Relaxed structures: Pb5S4Se

In Pb5S4Se, every Pb atom was replaced by Ge or Sr. Each began in the structure of Pb5S4Se, and the atoms and the lattice relaxed within its symmetry.

Pb5S4Se (C2/m), relaxed in PBEsol:
{"group": "C2/m", "cell": {"a": 13.932, "b": 4.202, "c": 10.294, "beta": 119.49}, "sites": [["Pb", "2a", 0, 0, 0], ["Pb", "4i", 0.1036, 0.5, 0.3958], ["Pb", "4i", 0.2022, 0, 0.8055], ["S", "4i", 0.0973, 0.5, 0.8977], ["S", "4i", 0.2018, 0, 0.2969], ["Se", "2c", 0, 0, 0.5]]}

Ge5S4Se (C2/m), unstable to distortion according to a learned potential, relaxed in r2SCAN:
{"group": "C2/m", "cell": {"a": 12.758, "b": 3.847, "c": 9.448, "beta": 119.46}, "sites": [["Ge", "2a", 0, 0, 0], ["Ge", "4i", 0.0981, 0.5, 0.3866], ["Ge", "4i", 0.2043, 0, 0.8024], ["S", "4i", 0.0953, 0.5, 0.8953], ["S", "4i", 0.1999, 0, 0.2927], ["Se", "2c", 0, 0, 0.5]]}

Sr5S4Se (C2/m), relaxed in PBEsol:
{"group": "C2/m", "cell": {"a": 14.107, "b": 4.252, "c": 10.422, "beta": 119.5}, "sites": [["S", "4i", 0.0992, 0.5, 0.9003], ["S", "4i", 0.2007, 0, 0.298], ["Se", "2c", 0, 0, 0.5], ["Sr", "2a", 0, 0, 0], ["Sr", "4i", 0.1032, 0.5, 0.3965], ["Sr", "4i", 0.2019, 0, 0.8047]]}
